Relaxed structures: InAl4P5

In InAl4P5, every P atom was replaced by N or Sb. Each began in the structure of InAl4P5, and the atoms and the lattice relaxed within its symmetry.

InAl4P5 (I-4m2), relaxed in LDA (VASP):
{"group": "I-4m2", "cell": {"a": 3.903, "c": 27.585}, "sites": [["Al", "4e", 0, 0, 0.1042], ["Al", "4e", 0, 0, 0.2986], ["In", "2b", 0, 0, 0.5], ["P", "2d", 0, 0.5, 0.75], ["P", "4f", 0, 0.5, 0.1528], ["P", "4f", 0, 0.5, 0.5564]]}

InAl4P5 (I-4m2), relaxed in r2SCAN+D3(BJ) (our DFT code):
{"group": "I-4m2", "cell": {"a": 3.914, "c": 27.718}, "sites": [["Al", "4e", 0, 0, 0.1045], ["Al", "4e", 0, 0, 0.2985], ["In", "2b", 0, 0, 0.5], ["P", "2d", 0, 0.5, 0.75], ["P", "4f", 0, 0.5, 0.153], ["P", "4f", 0, 0.5, 0.5568]]}

InAl4N5 (I-4m2), relaxed in PBEsol (our DFT code):
{"group": "I-4m2", "cell": {"a": 3.178, "c": 22.501}, "sites": [["Al", "4e", 0, 0, 0.1086], ["Al", "4e", 0, 0, 0.2971], ["In", "2b", 0, 0, 0.5], ["N", "2d", 0, 0.5, 0.75], ["N", "4f", 0, 0.5, 0.1558], ["N", "4f", 0, 0.5, 0.5626]]}

InAl4N5 (I-4m2), relaxed in r2SCAN+D3(BJ) (our DFT code):
{"group": "I-4m2", "cell": {"a": 3.162, "c": 22.46}, "sites": [["Al", "4e", 0, 0, 0.1089], ["Al", "4e", 0, 0, 0.297], ["In", "2b", 0, 0, 0.5], ["N", "2d", 0, 0.5, 0.75], ["N", "4f", 0, 0.5, 0.156], ["N", "4f", 0, 0.5, 0.5629]]}

InAl4N5 (I-4m2), relaxed in HSE06 (our DFT code):
{"group": "I-4m2", "cell": {"a": 3.17, "c": 22.459}, "sites": [["Al", "4e", 0, 0, 0.1087], ["Al", "4e", 0, 0, 0.2971], ["In", "2b", 0, 0, 0.5], ["N", "2d", 0, 0.5, 0.75], ["N", "4f", 0, 0.5, 0.1558], ["N", "4f", 0, 0.5, 0.5625]]}

InAl4Sb5 (I-4m2), relaxed in LDA (VASP):
{"group": "I-4m2", "cell": {"a": 4.385, "c": 30.906}, "sites": [["Al", "4e", 0, 0, 0.1031], ["Al", "4e", 0, 0, 0.299], ["In", "2b", 0, 0, 0.5], ["Sb", "2d", 0, 0.5, 0.75], ["Sb", "4f", 0, 0.5, 0.1521], ["Sb", "4f", 0, 0.5, 0.5547]]}

InAl4Sb5 (I-4m2), relaxed in r2SCAN+D3(BJ) (our DFT code):
{"group": "I-4m2", "cell": {"a": 4.399, "c": 31.086}, "sites": [["Al", "4e", 0, 0, 0.1035], ["Al", "4e", 0, 0, 0.2988], ["In", "2b", 0, 0, 0.5], ["Sb", "2d", 0, 0.5, 0.75], ["Sb", "4f", 0, 0.5, 0.1523], ["Sb", "4f", 0, 0.5, 0.5552]]}
